Crystal record: AgIn4AlSe8 (P-42m)

The starting structure is a calculated one, made by putting other elements into a structure from the Materials Project or the Crystallography Open Database and relaxing it with the learned potential PET-OMat.

VASP relaxed the cell in r2SCAN, with PBE PAW potentials (Al, Se, Ag, In_d), a 450 eV cutoff, Gaussian smearing of 0.02 eV. That geometry also served for the hybrid HSE06 (VASP). A copy was also relaxed with PBEsol (VASP) and the machine-learned potential MACE-MPA-0+D3(BJ).

Computing times, on virtual CPUs of a shared Intel Xeon server
Method | k-points | One run
r2SCAN (VASP) | 5×5×3 | 3.9 min on 2 CPUs
PBEsol (VASP) | 5×5×3 | 4 min on 1 CPU
MS2 (VASP) | 5×5×3 | 4.9 min on 4 CPUs
HSE03 (VASP) | 3×3×2 | 6.7 min on 16 CPUs
HSE06 (VASP) | 3×3×2 | 13 min on 16 CPUs
MACE-MPA-0+D3(BJ) | n/a | under 1 s on 1 CPU
One run is the wall time to compute the 14-atom cell from scratch, at fixed geometry with those k-points, plus any analysis of its bands, orbitals and charges, which differs between methods. Semilocal runs correct the energies, forces and stresses of HSE03 (VASP) and HSE06 (VASP) for a coarse k-mesh, and a single run's time leaves them out.

The HSE06 k-mesh is coarse, which can put its gap about 0.05 eV off.

Tetragonal, P-42m (No. 111), with a = 5.840 Å, c = 11.687 Å
Al 1b (1/2, 1/2, 1/2)
Se 4n (0.245, 0.245, 0.3990), 4n (0.268, 0.732, 0.1250)
Ag 1a (0, 0, 0)
In 4m (0, 1/2, 0.2547)

Al has 4 Se at 2.41 Å; In has 4 Se at 2.57 to 2.67 Å; Ag has 4 Se at 2.65 Å.

Property | r2SCAN | HSE06 | PBEsol | MACE-MPA-0+D3(BJ)
Band gap (eV) | 0.79 | 1.35 | 0.36 | n/a
Formation energy (eV/atom) | −0.700 | n/a | −0.511 | −0.542
Volume per atom (Å³) | 28.47 | n/a | 27.30 | 27.59
Bulk modulus (GPa) | 30 | n/a | 30 | 34
Harmonic-mean electron mass (m_e) | 0.158 | 0.166 | 0.099 | n/a
Shear modulus (GPa) | 15 | n/a | 15 | 15

In r2SCAN the gap is indirect; the valence edge is mainly Se p and Ag d; the conduction edge is mainly In s, Se p and Se s. TASK in the program GPAW has no result, as it didn't converge within the allowed steps.

At 0 K, PBEsol finds no imaginary vibration at the zone centre.